Relaxed structures: Mn3Sn

In Mn3Sn, the spins of the Mn atoms were started parallel, alternating in sign from one plane of Mn to the next, or absent. The atoms, the lattice and the sizes of the moments relaxed in each state.

Mn3Sn (P63/mmc), spins alternating (0001) planes, relaxed in PBEsol (Quantum ESPRESSO):
{"group": "P6_3/mmc", "cell": {"a": 5.37, "c": 4.284}, "sites": [["Mn", "6h", 0.1533, 0.3065, 0.25], ["Sn", "2d", "1/3", "2/3", 0.75]]}
